Relaxed structures: YAgSeS

In YAgSeS, every Y atom was replaced by Al, La or Bi. Each began in the structure of YAgSeS, and the atoms and the lattice relaxed within its symmetry.

YAgSeS (P3m1), relaxed in HSE06 (our DFT code):
{"group": "P3m1", "cell": {"a": 4.102, "c": 20.536}, "sites": [["Ag", "1a", 0, 0, 0.3279], ["Ag", "1a", 0, 0, 0.6756], ["Ag", "1a", 0, 0, 0.9952], ["S", "1a", 0, 0, 0.8741], ["S", "1c", "2/3", "1/3", 0.055], ["S", "1c", "2/3", "1/3", 0.7353], ["Se", "1a", 0, 0, 0.2023], ["Se", "1a", 0, 0, 0.5493], ["Se", "1c", "2/3", "1/3", 0.3947], ["Y", "1b", "1/3", "2/3", 0.1286], ["Y", "1b", "1/3", "2/3", 0.476], ["Y", "1b", "1/3", "2/3", 0.8096]]}

YAgSeS (P3m1), relaxed in AM05 (VASP):
{"group": "P3m1", "cell": {"a": 4.08, "c": 19.839}, "sites": [["Ag", "1a", 0, 0, 0.3315], ["Ag", "1a", 0, 0, 0.6805], ["Ag", "1a", 0, 0, 0.9991], ["S", "1a", 0, 0, 0.875], ["S", "1c", "2/3", "1/3", 0.0509], ["S", "1c", "2/3", "1/3", 0.7317], ["Se", "1a", 0, 0, 0.2029], ["Se", "1a", 0, 0, 0.5506], ["Se", "1c", "2/3", "1/3", 0.3915], ["Y", "1b", "1/3", "2/3", 0.1267], ["Y", "1b", "1/3", "2/3", 0.4749], ["Y", "1b", "1/3", "2/3", 0.8084]]}

YAgSeS (P3m1), relaxed in rMS-RPBEl (VASP):
{"group": "P3m1", "cell": {"a": 4.14, "c": 20.368}, "sites": [["Ag", "1a", 0, 0, 0.33], ["Ag", "1a", 0, 0, 0.6771], ["Ag", "1a", 0, 0, 0.9971], ["S", "1a", 0, 0, 0.8745], ["S", "1c", "2/3", "1/3", 0.0536], ["S", "1c", "2/3", "1/3", 0.7335], ["Se", "1a", 0, 0, 0.2032], ["Se", "1a", 0, 0, 0.5494], ["Se", "1c", "2/3", "1/3", 0.3926], ["Y", "1b", "1/3", "2/3", 0.1285], ["Y", "1b", "1/3", "2/3", 0.4752], ["Y", "1b", "1/3", "2/3", 0.8091]]}

YAgSeS (P3m1), relaxed in r2SCAN+SOC (our DFT code):
{"group": "P3m1", "cell": {"a": 4.104, "c": 20.386}, "sites": [["Ag", "1a", 0, 0, 0.3286], ["Ag", "1a", 0, 0, 0.6769], ["Ag", "1a", 0, 0, 0.9962], ["S", "1a", 0, 0, 0.8747], ["S", "1c", "2/3", "1/3", 0.0536], ["S", "1c", "2/3", "1/3", 0.7339], ["Se", "1a", 0, 0, 0.2027], ["Se", "1a", 0, 0, 0.55], ["Se", "1c", "2/3", "1/3", 0.3938], ["Y", "1b", "1/3", "2/3", 0.1282], ["Y", "1b", "1/3", "2/3", 0.476], ["Y", "1b", "1/3", "2/3", 0.8093]]}

YAgSeS (P3m1), relaxed in HSEsol (our DFT code):
{"group": "P3m1", "cell": {"a": 4.066, "c": 20.095}, "sites": [["Ag", "1a", 0, 0, 0.3295], ["Ag", "1a", 0, 0, 0.6776], ["Ag", "1a", 0, 0, 0.997], ["S", "1a", 0, 0, 0.8747], ["S", "1c", "2/3", "1/3", 0.0531], ["S", "1c", "2/3", "1/3", 0.7335], ["Se", "1a", 0, 0, 0.2028], ["Se", "1a", 0, 0, 0.5501], ["Se", "1c", "2/3", "1/3", 0.3931], ["Y", "1b", "1/3", "2/3", 0.1279], ["Y", "1b", "1/3", "2/3", 0.4755], ["Y", "1b", "1/3", "2/3", 0.809]]}

YAgSeS (P3m1), relaxed in LDA (CP2K):
{"group": "P3m1", "cell": {"a": 4.032, "c": 19.574}, "sites": [["Ag", "1a", 0, 0, 0.3317], ["Ag", "1a", 0, 0, 0.6809], ["Ag", "1a", 0, 0, 0.9992], ["S", "1a", 0, 0, 0.8752], ["S", "1c", "2/3", "1/3", 0.0502], ["S", "1c", "2/3", "1/3", 0.7314], ["Se", "1a", 0, 0, 0.203], ["Se", "1a", 0, 0, 0.5513], ["Se", "1c", "2/3", "1/3", 0.3913], ["Y", "1b", "1/3", "2/3", 0.1262], ["Y", "1b", "1/3", "2/3", 0.475], ["Y", "1b", "1/3", "2/3", 0.8083]]}

AlAgSeS (P3m1), unstable to distortion according to a learned potential, relaxed in PBEsol (our DFT code):
{"group": "P3m1", "cell": {"a": 3.6, "c": 20.669}, "sites": [["Ag", "1a", 0, 0, 0.3194], ["Ag", "1a", 0, 0, 0.6655], ["Ag", "1a", 0, 0, 0.9862], ["Al", "1b", "1/3", "2/3", 0.1329], ["Al", "1b", "1/3", "2/3", 0.4789], ["Al", "1b", "1/3", "2/3", 0.8121], ["S", "1a", 0, 0, 0.8704], ["S", "1c", "2/3", "1/3", 0.0658], ["S", "1c", "2/3", "1/3", 0.7448], ["Se", "1a", 0, 0, 0.1983], ["Se", "1a", 0, 0, 0.5443], ["Se", "1c", "2/3", "1/3", 0.4053]]}

AlAgSeS (P3m1), unstable to distortion according to a learned potential, relaxed in r2SCAN (our DFT code):
{"group": "P3m1", "cell": {"a": 3.622, "c": 20.973}, "sites": [["Ag", "1a", 0, 0, 0.3188], ["Ag", "1a", 0, 0, 0.664], ["Ag", "1a", 0, 0, 0.9854], ["Al", "1b", "1/3", "2/3", 0.1336], ["Al", "1b", "1/3", "2/3", 0.4787], ["Al", "1b", "1/3", "2/3", 0.8121], ["S", "1a", 0, 0, 0.8696], ["S", "1c", "2/3", "1/3", 0.0679], ["S", "1c", "2/3", "1/3", 0.7462], ["Se", "1a", 0, 0, 0.1979], ["Se", "1a", 0, 0, 0.543], ["Se", "1c", "2/3", "1/3", 0.4068]]}

AlAgSeS (P3m1), unstable to distortion according to a learned potential, relaxed in AM05 (VASP):
{"group": "P3m1", "cell": {"a": 3.607, "c": 20.687}, "sites": [["Ag", "1a", 0, 0, 0.3194], ["Ag", "1a", 0, 0, 0.6656], ["Ag", "1a", 0, 0, 0.9862], ["Al", "1b", "1/3", "2/3", 0.1328], ["Al", "1b", "1/3", "2/3", 0.4788], ["Al", "1b", "1/3", "2/3", 0.8121], ["S", "1a", 0, 0, 0.8703], ["S", "1c", "2/3", "1/3", 0.0659], ["S", "1c", "2/3", "1/3", 0.745], ["Se", "1a", 0, 0, 0.1982], ["Se", "1a", 0, 0, 0.5442], ["Se", "1c", "2/3", "1/3", 0.4054]]}

AlAgSeS (P3m1), unstable to distortion according to a learned potential, relaxed in rMS-RPBEl (VASP):
{"group": "P3m1", "cell": {"a": 3.643, "c": 21.033}, "sites": [["Ag", "1a", 0, 0, 0.3189], ["Ag", "1a", 0, 0, 0.6632], ["Ag", "1a", 0, 0, 0.9853], ["Al", "1b", "1/3", "2/3", 0.1339], ["Al", "1b", "1/3", "2/3", 0.4784], ["Al", "1b", "1/3", "2/3", 0.812], ["S", "1a", 0, 0, 0.8696], ["S", "1c", "2/3", "1/3", 0.0685], ["S", "1c", "2/3", "1/3", 0.7463], ["Se", "1a", 0, 0, 0.1983], ["Se", "1a", 0, 0, 0.5428], ["Se", "1c", "2/3", "1/3", 0.4066]]}

AlAgSeS (P3m1), unstable to distortion according to a learned potential, relaxed in r2SCAN+SOC (our DFT code):
{"group": "P3m1", "cell": {"a": 3.621, "c": 20.969}, "sites": [["Ag", "1a", 0, 0, 0.3187], ["Ag", "1a", 0, 0, 0.664], ["Ag", "1a", 0, 0, 0.9854], ["Al", "1b", "1/3", "2/3", 0.1336], ["Al", "1b", "1/3", "2/3", 0.4787], ["Al", "1b", "1/3", "2/3", 0.8121], ["S", "1a", 0, 0, 0.8696], ["S", "1c", "2/3", "1/3", 0.0678], ["S", "1c", "2/3", "1/3", 0.7462], ["Se", "1a", 0, 0, 0.1979], ["Se", "1a", 0, 0, 0.5431], ["Se", "1c", "2/3", "1/3", 0.4068]]}

AlAgSeS (P3m1), unstable to distortion according to a learned potential, relaxed in LDA (CP2K):
{"group": "P3m1", "cell": {"a": 3.571, "c": 20.555}, "sites": [["Ag", "1a", 0, 0, 0.3195], ["Ag", "1a", 0, 0, 0.6656], ["Ag", "1a", 0, 0, 0.9862], ["Al", "1b", "1/3", "2/3", 0.1332], ["Al", "1b", "1/3", "2/3", 0.479], ["Al", "1b", "1/3", "2/3", 0.8123], ["S", "1a", 0, 0, 0.8702], ["S", "1c", "2/3", "1/3", 0.0656], ["S", "1c", "2/3", "1/3", 0.7445], ["Se", "1a", 0, 0, 0.1983], ["Se", "1a", 0, 0, 0.5441], ["Se", "1c", "2/3", "1/3", 0.4052]]}

LaAgSeS (P3m1), relaxed in PBEsol (our DFT code):
{"group": "P3m1", "cell": {"a": 4.28, "c": 19.612}, "sites": [["Ag", "1a", 0, 0, 0.0027], ["Ag", "1a", 0, 0, 0.3383], ["Ag", "1a", 0, 0, 0.6836], ["La", "1b", "1/3", "2/3", 0.1272], ["La", "1b", "1/3", "2/3", 0.4726], ["La", "1b", "1/3", "2/3", 0.808], ["S", "1a", 0, 0, 0.8766], ["S", "1c", "2/3", "1/3", 0.0464], ["S", "1c", "2/3", "1/3", 0.7263], ["Se", "1a", 0, 0, 0.2065], ["Se", "1a", 0, 0, 0.5515], ["Se", "1c", "2/3", "1/3", 0.3842]]}

LaAgSeS (P3m1), relaxed in r2SCAN (our DFT code):
{"group": "P3m1", "cell": {"a": 4.338, "c": 20.096}, "sites": [["Ag", "1a", 0, 0, 0.0009], ["Ag", "1a", 0, 0, 0.3359], ["Ag", "1a", 0, 0, 0.6812], ["La", "1b", "1/3", "2/3", 0.1283], ["La", "1b", "1/3", "2/3", 0.4736], ["La", "1b", "1/3", "2/3", 0.8086], ["S", "1a", 0, 0, 0.8761], ["S", "1c", "2/3", "1/3", 0.0484], ["S", "1c", "2/3", "1/3", 0.7281], ["Se", "1a", 0, 0, 0.2057], ["Se", "1a", 0, 0, 0.5507], ["Se", "1c", "2/3", "1/3", 0.3862]]}

LaAgSeS (P3m1), relaxed in AM05 (VASP):
{"group": "P3m1", "cell": {"a": 4.291, "c": 19.669}, "sites": [["Ag", "1a", 0, 0, 0.0026], ["Ag", "1a", 0, 0, 0.3382], ["Ag", "1a", 0, 0, 0.6835], ["La", "1b", "1/3", "2/3", 0.1273], ["La", "1b", "1/3", "2/3", 0.4726], ["La", "1b", "1/3", "2/3", 0.8081], ["S", "1a", 0, 0, 0.8764], ["S", "1c", "2/3", "1/3", 0.0467], ["S", "1c", "2/3", "1/3", 0.7267], ["Se", "1a", 0, 0, 0.2061], ["Se", "1a", 0, 0, 0.5511], ["Se", "1c", "2/3", "1/3", 0.3844]]}

LaAgSeS (P3m1), relaxed in rMS-RPBEl (VASP):
{"group": "P3m1", "cell": {"a": 4.357, "c": 20.107}, "sites": [["Ag", "1a", 0, 0, 0.0015], ["Ag", "1a", 0, 0, 0.3373], ["Ag", "1a", 0, 0, 0.6811], ["La", "1b", "1/3", "2/3", 0.1287], ["La", "1b", "1/3", "2/3", 0.4728], ["La", "1b", "1/3", "2/3", 0.8085], ["S", "1a", 0, 0, 0.8757], ["S", "1c", "2/3", "1/3", 0.0489], ["S", "1c", "2/3", "1/3", 0.728], ["Se", "1a", 0, 0, 0.206], ["Se", "1a", 0, 0, 0.5498], ["Se", "1c", "2/3", "1/3", 0.3854]]}

LaAgSeS (P3m1), relaxed in r2SCAN+SOC (our DFT code):
{"group": "P3m1", "cell": {"a": 4.338, "c": 20.09}, "sites": [["Ag", "1a", 0, 0, 0.0009], ["Ag", "1a", 0, 0, 0.336], ["Ag", "1a", 0, 0, 0.6812], ["La", "1b", "1/3", "2/3", 0.1283], ["La", "1b", "1/3", "2/3", 0.4736], ["La", "1b", "1/3", "2/3", 0.8086], ["S", "1a", 0, 0, 0.8761], ["S", "1c", "2/3", "1/3", 0.0483], ["S", "1c", "2/3", "1/3", 0.728], ["Se", "1a", 0, 0, 0.2058], ["Se", "1a", 0, 0, 0.5507], ["Se", "1c", "2/3", "1/3", 0.3861]]}

LaAgSeS (P3m1), relaxed in HSEsol (our DFT code):
{"group": "P3m1", "cell": {"a": 4.289, "c": 19.846}, "sites": [["Ag", "1a", 0, 0, 0.0014], ["Ag", "1a", 0, 0, 0.3365], ["Ag", "1a", 0, 0, 0.6816], ["La", "1b", "1/3", "2/3", 0.1281], ["La", "1b", "1/3", "2/3", 0.4732], ["La", "1b", "1/3", "2/3", 0.8084], ["S", "1a", 0, 0, 0.8762], ["S", "1c", "2/3", "1/3", 0.0481], ["S", "1c", "2/3", "1/3", 0.7278], ["Se", "1a", 0, 0, 0.206], ["Se", "1a", 0, 0, 0.5508], ["Se", "1c", "2/3", "1/3", 0.3857]]}

LaAgSeS (P3m1), relaxed in LDA (CP2K):
{"group": "P3m1", "cell": {"a": 4.254, "c": 19.481}, "sites": [["Ag", "1a", 0, 0, 0.0033], ["Ag", "1a", 0, 0, 0.3389], ["Ag", "1a", 0, 0, 0.684], ["La", "1b", "1/3", "2/3", 0.1272], ["La", "1b", "1/3", "2/3", 0.4725], ["La", "1b", "1/3", "2/3", 0.8078], ["S", "1a", 0, 0, 0.8774], ["S", "1c", "2/3", "1/3", 0.0452], ["S", "1c", "2/3", "1/3", 0.7249], ["Se", "1a", 0, 0, 0.2072], ["Se", "1a", 0, 0, 0.5521], ["Se", "1c", "2/3", "1/3", 0.3832]]}

BiAgSeS (P3m1), relaxed in HSE06 (our DFT code):
{"group": "P3m1", "cell": {"a": 4.15, "c": 21.073}, "sites": [["Ag", "1a", 0, 0, 0.3293], ["Ag", "1a", 0, 0, 0.6762], ["Ag", "1a", 0, 0, 0.9961], ["Bi", "1b", "1/3", "2/3", 0.1303], ["Bi", "1b", "1/3", "2/3", 0.4769], ["Bi", "1b", "1/3", "2/3", 0.8105], ["S", "1a", 0, 0, 0.8765], ["S", "1c", "2/3", "1/3", 0.0509], ["S", "1c", "2/3", "1/3", 0.7305], ["Se", "1a", 0, 0, 0.2049], ["Se", "1a", 0, 0, 0.5511], ["Se", "1c", "2/3", "1/3", 0.3905]]}

BiAgSeS (P3m1), relaxed in PBEsol (our DFT code):
{"group": "P3m1", "cell": {"a": 4.124, "c": 20.524}, "sites": [["Ag", "1a", 0, 0, 0.3311], ["Ag", "1a", 0, 0, 0.6798], ["Ag", "1a", 0, 0, 0.9984], ["Bi", "1b", "1/3", "2/3", 0.1291], ["Bi", "1b", "1/3", "2/3", 0.4772], ["Bi", "1b", "1/3", "2/3", 0.8103], ["S", "1a", 0, 0, 0.8783], ["S", "1c", "2/3", "1/3", 0.0461], ["S", "1c", "2/3", "1/3", 0.7264], ["Se", "1a", 0, 0, 0.2062], ["Se", "1a", 0, 0, 0.5537], ["Se", "1c", "2/3", "1/3", 0.3871]]}

BiAgSeS (P3m1), relaxed in r2SCAN (our DFT code):
{"group": "P3m1", "cell": {"a": 4.153, "c": 20.995}, "sites": [["Ag", "1a", 0, 0, 0.3295], ["Ag", "1a", 0, 0, 0.677], ["Ag", "1a", 0, 0, 0.9965], ["Bi", "1b", "1/3", "2/3", 0.1301], ["Bi", "1b", "1/3", "2/3", 0.4772], ["Bi", "1b", "1/3", "2/3", 0.8105], ["S", "1a", 0, 0, 0.8774], ["S", "1c", "2/3", "1/3", 0.0492], ["S", "1c", "2/3", "1/3", 0.729], ["Se", "1a", 0, 0, 0.2057], ["Se", "1a", 0, 0, 0.5524], ["Se", "1c", "2/3", "1/3", 0.3893]]}

BiAgSeS (P3m1), relaxed in AM05 (VASP):
{"group": "P3m1", "cell": {"a": 4.136, "c": 20.55}, "sites": [["Ag", "1a", 0, 0, 0.3313], ["Ag", "1a", 0, 0, 0.68], ["Ag", "1a", 0, 0, 0.9987], ["Bi", "1b", "1/3", "2/3", 0.1289], ["Bi", "1b", "1/3", "2/3", 0.477], ["Bi", "1b", "1/3", "2/3", 0.8101], ["S", "1a", 0, 0, 0.878], ["S", "1c", "2/3", "1/3", 0.0464], ["S", "1c", "2/3", "1/3", 0.7267], ["Se", "1a", 0, 0, 0.2059], ["Se", "1a", 0, 0, 0.5533], ["Se", "1c", "2/3", "1/3", 0.3874]]}

BiAgSeS (P3m1), relaxed in rMS-RPBEl (VASP):
{"group": "P3m1", "cell": {"a": 4.179, "c": 20.989}, "sites": [["Ag", "1a", 0, 0, 0.331], ["Ag", "1a", 0, 0, 0.6769], ["Ag", "1a", 0, 0, 0.9974], ["Bi", "1b", "1/3", "2/3", 0.1305], ["Bi", "1b", "1/3", "2/3", 0.4765], ["Bi", "1b", "1/3", "2/3", 0.8099], ["S", "1a", 0, 0, 0.8772], ["S", "1c", "2/3", "1/3", 0.0494], ["S", "1c", "2/3", "1/3", 0.7282], ["Se", "1a", 0, 0, 0.2063], ["Se", "1a", 0, 0, 0.5517], ["Se", "1c", "2/3", "1/3", 0.3886]]}

BiAgSeS (P3m1), relaxed in r2SCAN+SOC (our DFT code):
{"group": "P3m1", "cell": {"a": 4.158, "c": 20.99}, "sites": [["Ag", "1a", 0, 0, 0.33], ["Ag", "1a", 0, 0, 0.6776], ["Ag", "1a", 0, 0, 0.997], ["Bi", "1b", "1/3", "2/3", 0.1304], ["Bi", "1b", "1/3", "2/3", 0.4774], ["Bi", "1b", "1/3", "2/3", 0.8108], ["S", "1a", 0, 0, 0.8779], ["S", "1c", "2/3", "1/3", 0.0479], ["S", "1c", "2/3", "1/3", 0.7276], ["Se", "1a", 0, 0, 0.2062], ["Se", "1a", 0, 0, 0.5529], ["Se", "1c", "2/3", "1/3", 0.3881]]}

BiAgSeS (P3m1), relaxed in LDA (CP2K):
{"group": "P3m1", "cell": {"a": 4.102, "c": 20.402}, "sites": [["Ag", "1a", 0, 0, 0.3316], ["Ag", "1a", 0, 0, 0.6797], ["Ag", "1a", 0, 0, 0.9986], ["Bi", "1b", "1/3", "2/3", 0.1298], ["Bi", "1b", "1/3", "2/3", 0.4776], ["Bi", "1b", "1/3", "2/3", 0.8106], ["S", "1a", 0, 0, 0.8789], ["S", "1c", "2/3", "1/3", 0.045], ["S", "1c", "2/3", "1/3", 0.7248], ["Se", "1a", 0, 0, 0.2068], ["Se", "1a", 0, 0, 0.5539], ["Se", "1c", "2/3", "1/3", 0.3864]]}

BiAgSeS (P3m1), held on the lattice of YAgSeS, relaxed in HSE06 (our DFT code):
{"group": "P3m1", "cell": {"a": 4.103, "c": 20.538}, "sites": [["Ag", "1a", 0, 0, 0.3299], ["Ag", "1a", 0, 0, 0.6773], ["Ag", "1a", 0, 0, 0.997], ["Bi", "1b", "1/3", "2/3", 0.1298], ["Bi", "1b", "1/3", "2/3", 0.4769], ["Bi", "1b", "1/3", "2/3", 0.8103], ["S", "1a", 0, 0, 0.8771], ["S", "1c", "2/3", "1/3", 0.0493], ["S", "1c", "2/3", "1/3", 0.7292], ["Se", "1a", 0, 0, 0.2055], ["Se", "1a", 0, 0, 0.5521], ["Se", "1c", "2/3", "1/3", 0.3894]]}

BiAgSeS (P3m1), held on the lattice of YAgSeS, relaxed in PBEsol (our DFT code):
{"group": "P3m1", "cell": {"a": 4.071, "c": 19.797}, "sites": [["Ag", "1a", 0, 0, 0.3324], ["Ag", "1a", 0, 0, 0.6815], ["Ag", "1a", 0, 0, 0.9999], ["Bi", "1b", "1/3", "2/3", 0.1283], ["Bi", "1b", "1/3", "2/3", 0.477], ["Bi", "1b", "1/3", "2/3", 0.81], ["S", "1a", 0, 0, 0.8786], ["S", "1c", "2/3", "1/3", 0.0442], ["S", "1c", "2/3", "1/3", 0.7248], ["Se", "1a", 0, 0, 0.2067], ["Se", "1a", 0, 0, 0.5546], ["Se", "1c", "2/3", "1/3", 0.3859]]}

BiAgSeS (P3m1), held on the lattice of YAgSeS, relaxed in r2SCAN (our DFT code):
{"group": "P3m1", "cell": {"a": 4.104, "c": 20.397}, "sites": [["Ag", "1a", 0, 0, 0.3305], ["Ag", "1a", 0, 0, 0.6784], ["Ag", "1a", 0, 0, 0.9977], ["Bi", "1b", "1/3", "2/3", 0.1295], ["Bi", "1b", "1/3", "2/3", 0.477], ["Bi", "1b", "1/3", "2/3", 0.8103], ["S", "1a", 0, 0, 0.8779], ["S", "1c", "2/3", "1/3", 0.0475], ["S", "1c", "2/3", "1/3", 0.7276], ["Se", "1a", 0, 0, 0.2062], ["Se", "1a", 0, 0, 0.5532], ["Se", "1c", "2/3", "1/3", 0.3881]]}

BiAgSeS (P3m1), held on the lattice of YAgSeS, relaxed in AM05 (VASP):
{"group": "P3m1", "cell": {"a": 4.08, "c": 19.839}, "sites": [["Ag", "1a", 0, 0, 0.0001], ["Ag", "1a", 0, 0, 0.3325], ["Ag", "1a", 0, 0, 0.6817], ["Bi", "1b", "1/3", "2/3", 0.1281], ["Bi", "1b", "1/3", "2/3", 0.4768], ["Bi", "1b", "1/3", "2/3", 0.8097], ["S", "1a", 0, 0, 0.8785], ["S", "1c", "2/3", "1/3", 0.0445], ["S", "1c", "2/3", "1/3", 0.7251], ["Se", "1a", 0, 0, 0.2065], ["Se", "1a", 0, 0, 0.5543], ["Se", "1c", "2/3", "1/3", 0.3861]]}

BiAgSeS (P3m1), held on the lattice of YAgSeS, relaxed in rMS-RPBEl (VASP):
{"group": "P3m1", "cell": {"a": 4.14, "c": 20.37}, "sites": [["Ag", "1a", 0, 0, 0.3317], ["Ag", "1a", 0, 0, 0.6787], ["Ag", "1a", 0, 0, 0.9994], ["Bi", "1b", "1/3", "2/3", 0.1296], ["Bi", "1b", "1/3", "2/3", 0.4763], ["Bi", "1b", "1/3", "2/3", 0.8099], ["S", "1a", 0, 0, 0.878], ["S", "1c", "2/3", "1/3", 0.0474], ["S", "1c", "2/3", "1/3", 0.7268], ["Se", "1a", 0, 0, 0.2065], ["Se", "1a", 0, 0, 0.5526], ["Se", "1c", "2/3", "1/3", 0.3871]]}

BiAgSeS (P3m1), held on the lattice of YAgSeS, relaxed in r2SCAN+SOC (our DFT code):
{"group": "P3m1", "cell": {"a": 4.104, "c": 20.386}, "sites": [["Ag", "1a", 0, 0, 0.3308], ["Ag", "1a", 0, 0, 0.6789], ["Ag", "1a", 0, 0, 0.998], ["Bi", "1b", "1/3", "2/3", 0.1297], ["Bi", "1b", "1/3", "2/3", 0.4773], ["Bi", "1b", "1/3", "2/3", 0.8105], ["S", "1a", 0, 0, 0.8783], ["S", "1c", "2/3", "1/3", 0.0464], ["S", "1c", "2/3", "1/3", 0.7263], ["Se", "1a", 0, 0, 0.2067], ["Se", "1a", 0, 0, 0.5538], ["Se", "1c", "2/3", "1/3", 0.3871]]}

BiAgSeS (P3m1), held on the lattice of YAgSeS, relaxed in LDA (CP2K):
{"group": "P3m1", "cell": {"a": 4.032, "c": 19.575}, "sites": [["Ag", "1a", 0, 0, 0.0002], ["Ag", "1a", 0, 0, 0.3329], ["Ag", "1a", 0, 0, 0.6817], ["Bi", "1b", "1/3", "2/3", 0.1288], ["Bi", "1b", "1/3", "2/3", 0.4774], ["Bi", "1b", "1/3", "2/3", 0.8102], ["S", "1a", 0, 0, 0.8792], ["S", "1c", "2/3", "1/3", 0.0428], ["S", "1c", "2/3", "1/3", 0.7232], ["Se", "1a", 0, 0, 0.2071], ["Se", "1a", 0, 0, 0.5549], ["Se", "1c", "2/3", "1/3", 0.3853]]}
